Relaxed structures: MgCd5S6

A uniaxial stress strained MgCd5S6 along [0001]. Positive strain is tensile. The atoms and the rest of the lattice relaxed, so that the only stress is the imposed one.

MgCd5S6 (P31m), relaxed in r2SCAN (VASP):
{"group": "P31m", "cell": {"a": 7.17, "c": 6.725}, "sites": [["Cd", "2b", "1/3", "2/3", 0.4985], ["Cd", "3c", 0, 0.33, 0.0012], ["Mg", "1a", 0, 0, 0.4996], ["S", "1a", 0, 0, 0.8632], ["S", "2b", "1/3", "2/3", 0.8785], ["S", "3c", 0, 0.3229, 0.3806]]}

MgCd5S6 (P31m), +1% uniaxial strain along [0001], relaxed in r2SCAN (VASP):
{"group": "P31m", "cell": {"a": 7.147, "c": 6.793}, "sites": [["Cd", "2b", "1/3", "2/3", 0.4999], ["Cd", "3c", 0, 0.3299, 0.9973], ["Mg", "1a", 0, 0, 0.4994], ["S", "1a", 0, 0, 0.1381], ["S", "2b", "1/3", "2/3", 0.123], ["S", "3c", 0, 0.3229, 0.621]]}

MgCd5S6 (P31m), +1% uniaxial strain along [0001], relaxed in PBEsol (VASP):
{"group": "P31m", "cell": {"a": 7.092, "c": 6.747}, "sites": [["Cd", "2b", "1/3", "2/3", 0.5004], ["Cd", "3c", 0, 0.3307, 0.0028], ["Mg", "1a", 0, 0, 0.5007], ["S", "1a", 0, 0, 0.8646], ["S", "2b", "1/3", "2/3", 0.8765], ["S", "3c", 0, 0.3251, 0.3782]]}

MgCd5S6 (P31m), +2% uniaxial strain along [0001], relaxed in r2SCAN (VASP):
{"group": "P31m", "cell": {"a": 7.124, "c": 6.86}, "sites": [["Cd", "2b", "1/3", "2/3", 0.4983], ["Cd", "3c", 0, 0.3298, 0.9959], ["Mg", "1a", 0, 0, 0.4984], ["S", "1a", 0, 0, 0.1394], ["S", "2b", "1/3", "2/3", 0.1243], ["S", "3c", 0, 0.3229, 0.6224]]}

MgCd5S6 (P31m), +2% uniaxial strain along [0001], relaxed in PBEsol (VASP):
{"group": "P31m", "cell": {"a": 7.07, "c": 6.814}, "sites": [["Cd", "2b", "1/3", "2/3", 0.4982], ["Cd", "3c", 0, 0.3306, 0.9958], ["Mg", "1a", 0, 0, 0.498], ["S", "1a", 0, 0, 0.1365], ["S", "2b", "1/3", "2/3", 0.1249], ["S", "3c", 0, 0.3251, 0.6233]]}

MgCd5S6 (P31m), +3% uniaxial strain along [0001], relaxed in r2SCAN (VASP):
{"group": "P31m", "cell": {"a": 7.102, "c": 6.927}, "sites": [["Cd", "2b", "1/3", "2/3", 0.4968], ["Cd", "3c", 0, 0.3297, 0.9946], ["Mg", "1a", 0, 0, 0.4976], ["S", "1a", 0, 0, 0.1406], ["S", "2b", "1/3", "2/3", 0.1256], ["S", "3c", 0, 0.3229, 0.6238]]}

MgCd5S6 (P31m), +3% uniaxial strain along [0001], relaxed in PBEsol (VASP):
{"group": "P31m", "cell": {"a": 7.048, "c": 6.881}, "sites": [["Cd", "2b", "1/3", "2/3", 0.5031], ["Cd", "3c", 0, 0.3306, 0.0054], ["Mg", "1a", 0, 0, 0.503], ["S", "1a", 0, 0, 0.8625], ["S", "2b", "1/3", "2/3", 0.8738], ["S", "3c", 0, 0.325, 0.3754]]}

MgCd5S6 (P31m), +3% uniaxial strain along [0001], other dimensions held, relaxed in r2SCAN (VASP):
{"group": "P31m", "cell": {"a": 7.17, "c": 6.927}, "sites": [["Cd", "2b", "1/3", "2/3", 0.498], ["Cd", "3c", 0, 0.33, 0.9958], ["Mg", "1a", 0, 0, 0.4982], ["S", "1a", 0, 0, 0.139], ["S", "2b", "1/3", "2/3", 0.1245], ["S", "3c", 0, 0.3232, 0.6227]]}

MgCd5S6 (P31m), +3% uniaxial strain along [0001], other dimensions held, relaxed in PBEsol (VASP):
{"group": "P31m", "cell": {"a": 7.115, "c": 6.881}, "sites": [["Cd", "2b", "1/3", "2/3", 0.498], ["Cd", "3c", 0, 0.3308, 0.9958], ["Mg", "1a", 0, 0, 0.4978], ["S", "1a", 0, 0, 0.136], ["S", "2b", "1/3", "2/3", 0.1251], ["S", "3c", 0, 0.3253, 0.6236]]}
